Relaxed structures: CoCu

The amount of Ag in CoCu was varied, by putting it in place of one Cu atom (next to 3 Co and 9 Cu) in cells of 24 and 12 atoms. In each cell the atoms and the lattice relaxed.

Ag substituting for Cu (next to 3 Co and 9 Cu) in CoCu (P-3m1), 8.33% Ag, spin-polarized, relaxed in PBE (GPAW):
{"group": "P3m1", "cell": {"a": 5.082, "c": 12.591}, "sites": [["Ag", "1a", 0, 0, 0.8316], ["Co", "1a", 0, 0, 0.3403], ["Co", "1b", "1/3", "2/3", 0.6579], ["Co", "1c", "2/3", "1/3", 0.4974], ["Co", "3d", 0.0001, 0.5, 0.3404], ["Co", "3d", 0.1672, 0.3343, 0.4984], ["Co", "3d", 0.3375, 0.1687, 0.6548], ["Cu", "1b", "1/3", "2/3", 0.1737], ["Cu", "1c", "2/3", "1/3", 0.9997], ["Cu", "3d", 0.0002, 0.5001, 0.8282], ["Cu", "3d", 0.1687, 0.3375, 0.0056], ["Cu", "3d", 0.3342, 0.1671, 0.1724]]}

Ag substituting for Cu (next to 3 Co and 9 Cu) in CoCu (P-3m1), 16.7% Ag, spin-polarized, relaxed in PBE (GPAW):
12
Lattice="2.5694 0 0 -1.2847 2.2251 0 0 0 25.2353" pbc="T T T"
Cu 0 1.483 2.056
Co 1.285 0.742 4.152
Co 0 0 6.127
Co 0 1.483 8.084
Ag 1.285 0.742 10.468
Cu 0 0 12.853
Cu 0 1.483 14.953
Co 1.285 0.742 17.049
Co 0 0 19.02
Co 0 1.483 20.99
Cu 1.285 0.742 23.087
Cu 0 0 25.189
